Relaxed structures: Hf6TeSe3

Biaxial strain was applied to Hf6TeSe3 in the (001) plane. Positive strain is tensile. Indices refer to the conventional cell of the ordered crystal (Amm2). On the tetragonal axes of the simpler crystal in which Se and Te aren't told apart, (001) is of the type {001}. The atoms and the rest of the lattice relaxed, so that the only stress is the imposed one.

Hf6TeSe3 (Amm2), relaxed in r2SCAN+D3(BJ):
{"group": "Amm2", "cell": {"a": 5.046, "b": 5.045, "c": 17.365}, "sites": [["Hf", "2a", 0, 0, 0.0002], ["Hf", "2a", 0, 0, 0.4002], ["Hf", "2a", 0, 0, 0.6053], ["Hf", "2b", 0.5, 0, 0.1053], ["Hf", "2b", 0.5, 0, 0.5016], ["Hf", "2b", 0.5, 0, 0.9], ["Se", "2a", 0, 0, 0.1636], ["Se", "2b", 0.5, 0, 0.3397], ["Se", "2b", 0.5, 0, 0.664], ["Te", "2a", 0, 0, 0.8201]]}

Hf6TeSe3 (Amm2), relaxed in r2SCAN+rVV10:
{"group": "Amm2", "cell": {"a": 5.05, "b": 5.049, "c": 17.423}, "sites": [["Hf", "2a", 0, 0, 0.395], ["Hf", "2a", 0, 0, 0.5996], ["Hf", "2a", 0, 0, 0.9998], ["Hf", "2b", 0.5, 0, 0.0998], ["Hf", "2b", 0.5, 0, 0.4984], ["Hf", "2b", 0.5, 0, 0.8949], ["Se", "2a", 0, 0, 0.8369], ["Se", "2b", 0.5, 0, 0.3363], ["Se", "2b", 0.5, 0, 0.6597], ["Te", "2a", 0, 0, 0.1795]]}

Hf6TeSe3 (Amm2), +0.5% biaxial strain in the (001) plane, relaxed in r2SCAN+D3(BJ):
{"group": "Amm2", "cell": {"a": 5.071, "b": 5.07, "c": 17.286}, "sites": [["Hf", "2a", 0, 0, 0.0001], ["Hf", "2a", 0, 0, 0.4001], ["Hf", "2a", 0, 0, 0.6055], ["Hf", "2b", 0.5, 0, 0.1055], ["Hf", "2b", 0.5, 0, 0.5015], ["Hf", "2b", 0.5, 0, 0.8999], ["Se", "2a", 0, 0, 0.1636], ["Se", "2b", 0.5, 0, 0.3395], ["Se", "2b", 0.5, 0, 0.664], ["Te", "2a", 0, 0, 0.8203]]}

Hf6TeSe3 (Amm2), +0.5% biaxial strain in the (001) plane, relaxed in rVV10:
{"group": "Amm2", "cell": {"a": 5.131, "b": 5.131, "c": 17.637}, "sites": [["Hf", "2a", 0, 0, 0.0001], ["Hf", "2a", 0, 0, 0.4018], ["Hf", "2a", 0, 0, 0.6033], ["Hf", "2b", 0.5, 0, 0.1035], ["Hf", "2b", 0.5, 0, 0.5016], ["Hf", "2b", 0.5, 0, 0.9016], ["Se", "2a", 0, 0, 0.1638], ["Se", "2b", 0.5, 0, 0.3396], ["Se", "2b", 0.5, 0, 0.6642], ["Te", "2a", 0, 0, 0.8204]]}

Hf6TeSe3 (Amm2), +0.5% biaxial strain in the (001) plane, relaxed in r2SCAN+rVV10:
{"group": "Amm2", "cell": {"a": 5.075, "b": 5.074, "c": 17.339}, "sites": [["Hf", "2a", 0, 0, 0.3948], ["Hf", "2a", 0, 0, 0.5996], ["Hf", "2a", 0, 0, 0.9999], ["Hf", "2b", 0.5, 0, 0.0999], ["Hf", "2b", 0.5, 0, 0.4985], ["Hf", "2b", 0.5, 0, 0.8948], ["Se", "2a", 0, 0, 0.8369], ["Se", "2b", 0.5, 0, 0.3363], ["Se", "2b", 0.5, 0, 0.66], ["Te", "2a", 0, 0, 0.1794]]}

Hf6TeSe3 (Amm2), +0.5% biaxial strain in the (001) plane, relaxed in HSE06+D3(BJ):
{"group": "Amm2", "cell": {"a": 5.028, "b": 5.027, "c": 16.455}, "sites": [["Hf", "2a", 0, 0, 0.0004], ["Hf", "2a", 0, 0, 0.3946], ["Hf", "2a", 0, 0, 0.6118], ["Hf", "2b", 0.5, 0, 0.1123], ["Hf", "2b", 0.5, 0, 0.5012], ["Hf", "2b", 0.5, 0, 0.8943], ["Se", "2a", 0, 0, 0.1706], ["Se", "2b", 0.5, 0, 0.3305], ["Se", "2b", 0.5, 0, 0.6708], ["Te", "2a", 0, 0, 0.8135]]}

Hf6TeSe3 (Amm2), +1% biaxial strain in the (001) plane, relaxed in r2SCAN+D3(BJ):
{"group": "Amm2", "cell": {"a": 5.096, "b": 5.096, "c": 17.209}, "sites": [["Hf", "2a", 0, 0, 0.3943], ["Hf", "2a", 0, 0, 0.6], ["Hf", "2a", 0, 0, 0.9999], ["Hf", "2b", 0.5, 0, 0.1002], ["Hf", "2b", 0.5, 0, 0.4985], ["Hf", "2b", 0.5, 0, 0.8943], ["Se", "2a", 0, 0, 0.8364], ["Se", "2b", 0.5, 0, 0.3359], ["Se", "2b", 0.5, 0, 0.6608], ["Te", "2a", 0, 0, 0.1796]]}

Hf6TeSe3 (Amm2), +1% biaxial strain in the (001) plane, relaxed in rVV10:
{"group": "Amm2", "cell": {"a": 5.157, "b": 5.156, "c": 17.554}, "sites": [["Hf", "2a", 0, 0, 0.0001], ["Hf", "2a", 0, 0, 0.4017], ["Hf", "2a", 0, 0, 0.6035], ["Hf", "2b", 0.5, 0, 0.1037], ["Hf", "2b", 0.5, 0, 0.5015], ["Hf", "2b", 0.5, 0, 0.9015], ["Se", "2a", 0, 0, 0.1638], ["Se", "2b", 0.5, 0, 0.3394], ["Se", "2b", 0.5, 0, 0.6642], ["Te", "2a", 0, 0, 0.8206]]}

Hf6TeSe3 (Amm2), +1% biaxial strain in the (001) plane, relaxed in r2SCAN+rVV10:
{"group": "Amm2", "cell": {"a": 5.1, "b": 5.099, "c": 17.257}, "sites": [["Hf", "2a", 0, 0, 0.3946], ["Hf", "2a", 0, 0, 0.5997], ["Hf", "2a", 0, 0, 0], ["Hf", "2b", 0.5, 0, 0.1], ["Hf", "2b", 0.5, 0, 0.4985], ["Hf", "2b", 0.5, 0, 0.8946], ["Se", "2a", 0, 0, 0.8368], ["Se", "2b", 0.5, 0, 0.3362], ["Se", "2b", 0.5, 0, 0.6603], ["Te", "2a", 0, 0, 0.1793]]}

Hf6TeSe3 (Amm2), +1% biaxial strain in the (001) plane, relaxed in HSE06+D3(BJ):
{"group": "Amm2", "cell": {"a": 5.053, "b": 5.052, "c": 16.385}, "sites": [["Hf", "2a", 0, 0, 0.388], ["Hf", "2a", 0, 0, 0.6055], ["Hf", "2a", 0, 0, 0.9997], ["Hf", "2b", 0.5, 0, 0.1058], ["Hf", "2b", 0.5, 0, 0.4989], ["Hf", "2b", 0.5, 0, 0.8874], ["Se", "2a", 0, 0, 0.8294], ["Se", "2b", 0.5, 0, 0.3291], ["Se", "2b", 0.5, 0, 0.6698], ["Te", "2a", 0, 0, 0.1863]]}

Hf6TeSe3 (Amm2), +1.5% biaxial strain in the (001) plane, relaxed in r2SCAN+D3(BJ):
{"group": "Amm2", "cell": {"a": 5.122, "b": 5.121, "c": 17.132}, "sites": [["Hf", "2a", 0, 0, 0.3941], ["Hf", "2a", 0, 0, 0.6], ["Hf", "2a", 0, 0, 0], ["Hf", "2b", 0.5, 0, 0.1003], ["Hf", "2b", 0.5, 0, 0.4986], ["Hf", "2b", 0.5, 0, 0.8942], ["Se", "2a", 0, 0, 0.8364], ["Se", "2b", 0.5, 0, 0.3359], ["Se", "2b", 0.5, 0, 0.6611], ["Te", "2a", 0, 0, 0.1795]]}

Hf6TeSe3 (Amm2), +1.5% biaxial strain in the (001) plane, relaxed in rVV10:
{"group": "Amm2", "cell": {"a": 5.183, "b": 5.182, "c": 17.473}, "sites": [["Hf", "2a", 0, 0, 0.3964], ["Hf", "2a", 0, 0, 0.5983], ["Hf", "2a", 0, 0, 0], ["Hf", "2b", 0.5, 0, 0.0986], ["Hf", "2b", 0.5, 0, 0.4985], ["Hf", "2b", 0.5, 0, 0.8962], ["Se", "2a", 0, 0, 0.8362], ["Se", "2b", 0.5, 0, 0.3357], ["Se", "2b", 0.5, 0, 0.6609], ["Te", "2a", 0, 0, 0.1793]]}

Hf6TeSe3 (Amm2), +1.5% biaxial strain in the (001) plane, relaxed in r2SCAN+rVV10:
{"group": "Amm2", "cell": {"a": 5.126, "b": 5.125, "c": 17.178}, "sites": [["Hf", "2a", 0, 0, 0], ["Hf", "2a", 0, 0, 0.3944], ["Hf", "2a", 0, 0, 0.5998], ["Hf", "2b", 0.5, 0, 0.1001], ["Hf", "2b", 0.5, 0, 0.4986], ["Hf", "2b", 0.5, 0, 0.8944], ["Se", "2a", 0, 0, 0.8368], ["Se", "2b", 0.5, 0, 0.3362], ["Se", "2b", 0.5, 0, 0.6606], ["Te", "2a", 0, 0, 0.1792]]}

Hf6TeSe3 (Amm2), +1.5% biaxial strain in the (001) plane, relaxed in HSE06+D3(BJ):
{"group": "Amm2", "cell": {"a": 5.078, "b": 5.077, "c": 16.315}, "sites": [["Hf", "2a", 0, 0, 0.0003], ["Hf", "2a", 0, 0, 0.3944], ["Hf", "2a", 0, 0, 0.6122], ["Hf", "2b", 0.5, 0, 0.1128], ["Hf", "2b", 0.5, 0, 0.501], ["Hf", "2b", 0.5, 0, 0.894], ["Se", "2a", 0, 0, 0.1706], ["Se", "2b", 0.5, 0, 0.3299], ["Se", "2b", 0.5, 0, 0.6709], ["Te", "2a", 0, 0, 0.8138]]}

Hf6TeSe3 (Amm2), +1.5% biaxial strain in the (001) plane, other dimensions held, relaxed in r2SCAN+D3(BJ):
{"group": "Amm2", "cell": {"a": 5.122, "b": 5.121, "c": 17.365}, "sites": [["Hf", "2a", 0, 0, 0.3955], ["Hf", "2a", 0, 0, 0.5989], ["Hf", "2a", 0, 0, 0], ["Hf", "2b", 0.5, 0, 0.0992], ["Hf", "2b", 0.5, 0, 0.4985], ["Hf", "2b", 0.5, 0, 0.8956], ["Se", "2a", 0, 0, 0.838], ["Se", "2b", 0.5, 0, 0.3375], ["Se", "2b", 0.5, 0, 0.6589], ["Te", "2a", 0, 0, 0.1779]]}

Hf6TeSe3 (Amm2), +1.5% biaxial strain in the (001) plane, other dimensions held, relaxed in rVV10:
{"group": "Amm2", "cell": {"a": 5.183, "b": 5.182, "c": 17.719}, "sites": [["Hf", "2a", 0, 0, 0.3977], ["Hf", "2a", 0, 0, 0.5972], ["Hf", "2a", 0, 0, 0], ["Hf", "2b", 0.5, 0, 0.0974], ["Hf", "2b", 0.5, 0, 0.4984], ["Hf", "2b", 0.5, 0, 0.8976], ["Se", "2a", 0, 0, 0.8379], ["Se", "2b", 0.5, 0, 0.3374], ["Se", "2b", 0.5, 0, 0.6587], ["Te", "2a", 0, 0, 0.1777]]}

Hf6TeSe3 (Amm2), +1.5% biaxial strain in the (001) plane, other dimensions held, relaxed in r2SCAN+rVV10:
{"group": "Amm2", "cell": {"a": 5.126, "b": 5.125, "c": 17.422}, "sites": [["Hf", "2a", 0, 0, 0], ["Hf", "2a", 0, 0, 0.3959], ["Hf", "2a", 0, 0, 0.5986], ["Hf", "2b", 0.5, 0, 0.0988], ["Hf", "2b", 0.5, 0, 0.4985], ["Hf", "2b", 0.5, 0, 0.8959], ["Se", "2a", 0, 0, 0.8385], ["Se", "2b", 0.5, 0, 0.3379], ["Se", "2b", 0.5, 0, 0.6584], ["Te", "2a", 0, 0, 0.1775]]}

Hf6TeSe3 (Amm2), +1.5% biaxial strain in the (001) plane, other dimensions held, relaxed in HSE06+D3(BJ):
{"group": "Amm2", "cell": {"a": 5.078, "b": 5.077, "c": 16.522}, "sites": [["Hf", "2a", 0, 0, 0.0003], ["Hf", "2a", 0, 0, 0.3953], ["Hf", "2a", 0, 0, 0.6112], ["Hf", "2b", 0.5, 0, 0.1115], ["Hf", "2b", 0.5, 0, 0.5011], ["Hf", "2b", 0.5, 0, 0.895], ["Se", "2a", 0, 0, 0.1693], ["Se", "2b", 0.5, 0, 0.3318], ["Se", "2b", 0.5, 0, 0.6696], ["Te", "2a", 0, 0, 0.8148]]}
